Relaxed structures: Ba2ZrHfO6

In Ba2ZrHfO6, every Hf atom was replaced by Nb or Pb. Each began in the structure of Ba2ZrHfO6, and the atoms and the lattice relaxed within its symmetry.

Ba2ZrNbO6 (P4/mmm), relaxed in PBE (VASP):
{"group": "P4/mmm", "cell": {"a": 4.181, "c": 8.378}, "sites": [["Ba", "2h", 0.5, 0.5, 0.2523], ["Nb", "1b", 0, 0, 0.5], ["O", "2e", 0, 0.5, 0.5], ["O", "2f", 0, 0.5, 0], ["O", "2g", 0, 0, 0.2561], ["Zr", "1a", 0, 0, 0]]}
